Relaxed structures: GeO2

The outermost plane of O on both faces of a (001) film of GeO2 was replaced by S, Se or Te. The film has 21 atoms in its cell. They relaxed, at the in-plane lattice that an earlier step gave it.

A (001) film of GeO2, about 10 Å thick, relaxed in PBEsol:
21
Lattice="2.8809 0 0 -1.4405 6.8434 0 0 0 23.6591" pbc="T T F"
O 1.44 0.499 6.379
Ge 1.44 6.786 7.338
O 0 5.653 8.056
O 1.44 3.439 8.603
O 0 1.079 8.79
Ge 0 4.39 9.415
Ge 1.44 1.891 9.749
O 1.44 5.187 10.372
O 0 2.785 10.574
O 1.44 0.505 11.036
Ge 1.44 6.415 11.83
O 0 5.481 12.623
O 1.44 3.201 13.085
O 0 0.8 13.288
Ge 0 4.095 13.91
Ge 1.44 1.596 14.244
O 1.44 4.907 14.869
O 0 2.547 15.056
O 1.44 0.333 15.603
Ge 1.44 6.043 16.321
O 0 5.488 17.28

A (001) film of GeO2, about 10 Å thick, relaxed in r2SCAN:
21
Lattice="2.8809 0 0 -1.4405 6.8434 0 0 0 23.6591" pbc="T T F"
O 1.44 0.464 6.422
Ge 1.44 6.772 7.375
O 0 5.652 8.114
O 1.44 3.435 8.64
O 0 1.08 8.8
Ge 0 4.379 9.445
Ge 1.44 1.882 9.762
O 1.44 5.167 10.404
O 0 2.769 10.579
O 1.44 0.489 11.024
Ge 1.44 6.415 11.83
O 0 5.497 12.635
O 1.44 3.218 13.08
O 0 0.82 13.256
Ge 0 4.104 13.898
Ge 1.44 1.608 14.214
O 1.44 4.906 14.859
O 0 2.551 15.019
O 1.44 0.334 15.545
Ge 1.44 6.057 16.284
O 0 5.522 17.237

A (001) film of GeO2, about 10 Å thick, with S for the outermost O, relaxed in PBEsol:
21
Lattice="2.8809 0 0 -1.4405 6.8434 0 0 0 23.8934" pbc="T T F"
S 1.44 0.579 5.963
Ge 1.44 6.739 7.44
O 0 5.668 8.173
O 1.44 3.444 8.709
O 0 1.062 8.896
Ge 0 4.383 9.537
Ge 1.44 1.878 9.848
O 1.44 5.183 10.485
O 0 2.776 10.677
O 1.44 0.504 11.152
Ge 1.44 6.415 11.947
O 0 5.482 12.742
O 1.44 3.21 13.216
O 0 0.803 13.408
Ge 0 4.108 14.046
Ge 1.44 1.604 14.357
O 1.44 4.924 14.997
O 0 2.542 15.185
O 1.44 0.318 15.721
Ge 1.44 6.09 16.453
S 0 5.407 17.93

A (001) film of GeO2, about 10 Å thick, with S for the outermost O, relaxed in r2SCAN:
21
Lattice="2.8809 0 0 -1.4405 6.8434 0 0 0 23.8934" pbc="T T F"
S 1.44 0.526 6.008
Ge 1.44 6.719 7.479
O 0 5.669 8.244
O 1.44 3.441 8.75
O 0 1.062 8.909
Ge 0 4.37 9.571
Ge 1.44 1.867 9.86
O 1.44 5.159 10.525
O 0 2.757 10.684
O 1.44 0.484 11.138
Ge 1.44 6.415 11.947
O 0 5.502 12.756
O 1.44 3.229 13.21
O 0 0.828 13.369
Ge 0 4.119 14.034
Ge 1.44 1.616 14.322
O 1.44 4.924 14.985
O 0 2.546 15.143
O 1.44 0.318 15.65
Ge 1.44 6.11 16.414
S 0 5.46 17.885

A (001) film of GeO2, about 10 Å thick, with Se for the outermost O, relaxed in PBEsol:
21
Lattice="2.8809 0 0 -1.4405 6.8434 0 0 0 23.8934" pbc="T T F"
Se 1.44 0.813 5.61
Ge 1.44 6.707 7.428
O 0 5.669 8.153
O 1.44 3.447 8.701
O 0 1.059 8.893
Ge 0 4.379 9.535
Ge 1.44 1.876 9.843
O 1.44 5.196 10.469
O 0 2.784 10.673
O 1.44 0.512 11.159
Ge 1.44 6.415 11.947
O 0 5.475 12.735
O 1.44 3.202 13.22
O 0 0.791 13.425
Ge 0 4.111 14.05
Ge 1.44 1.607 14.359
O 1.44 4.927 15
O 0 2.539 15.193
O 1.44 0.317 15.74
Ge 1.44 6.123 16.465
Se 0 5.173 18.283

A (001) film of GeO2, about 10 Å thick, with Se for the outermost O, relaxed in r2SCAN:
21
Lattice="2.8809 0 0 -1.4405 6.8434 0 0 0 23.8934" pbc="T T F"
Se 1.44 0.784 5.65
Ge 1.44 6.672 7.47
O 0 5.673 8.24
O 1.44 3.443 8.743
O 0 1.058 8.899
Ge 0 4.361 9.575
Ge 1.44 1.858 9.848
O 1.44 5.16 10.518
O 0 2.756 10.678
O 1.44 0.485 11.137
Ge 1.44 6.415 11.947
O 0 5.501 12.756
O 1.44 3.23 13.216
O 0 0.826 13.375
Ge 0 4.128 14.045
Ge 1.44 1.625 14.318
O 1.44 4.928 14.995
O 0 2.543 15.15
O 1.44 0.313 15.653
Ge 1.44 6.158 16.424
Se 0 5.202 18.244

A (001) film of GeO2, about 10 Å thick, with Te for the outermost O, relaxed in PBEsol:
21
Lattice="2.8809 0 0 -1.4405 6.8434 0 0 0 23.8934" pbc="T T F"
Te 0 4.851 4.241
Ge 1.44 6.686 7.392
O 0 5.67 8.147
O 1.44 3.453 8.697
O 0 1.064 8.913
Ge 0 4.386 9.536
Ge 1.44 1.877 9.846
O 1.44 5.21 10.46
O 0 2.803 10.676
O 1.44 0.522 11.176
Ge 1.44 6.415 11.947
O 0 5.464 12.718
O 1.44 3.183 13.218
O 0 0.776 13.433
Ge 0 4.109 14.047
Ge 1.44 1.601 14.358
O 1.44 4.923 14.98
O 0 2.533 15.196
O 1.44 0.317 15.746
Ge 1.44 6.144 16.501
Te 1.44 1.135 19.652
